Computed properties of VMoS2 (P-3m1)

VMoS2 was built from VMoSe2 (P-3m1; itself made from VSe by substitution) by replacing Se by S.

PBE: plane-wave DFT (VASP), gave the structure

Computing times, on virtual CPUs of a shared server
Method | k-points | One run
PBE (VASP) | 13×13×6 | 80 s on 1 CPU
One run is the wall time to compute the 4-atom cell from scratch, at fixed geometry with those k-points, plus any analysis of its bands, orbitals and charges, which differs between methods.

A machine-learned potential finds that this structure, once disturbed, distorts and gains at least 28 meV per atom. The density of states is a broadened average over interpolated bands, and can be 20% or more from the value at the Fermi level itself. The formation energy's elemental references include the S8 molecule. The Fermi velocity is from interpolated bands, which at times puts it 10 to 20% too low.

Property | PBE
Formation energy (eV/atom) | −0.612
Volume per atom (Å³) | 13.96
Density of states at E_F (states/eV per atom) | 0.75
Mean Fermi velocity (10⁵ m/s) | 4.4

It has no band gap in PBE, and the states at the Fermi level are mainly V d and Mo d.

Trigonal, P-3m1 (No. 164), with a = 3.207 Å, c = 6.270 Å
V 1a (0, 0, 0)
S 2d (1/3, 2/3, 0.238)
Mo 1b (0, 0, 1/2)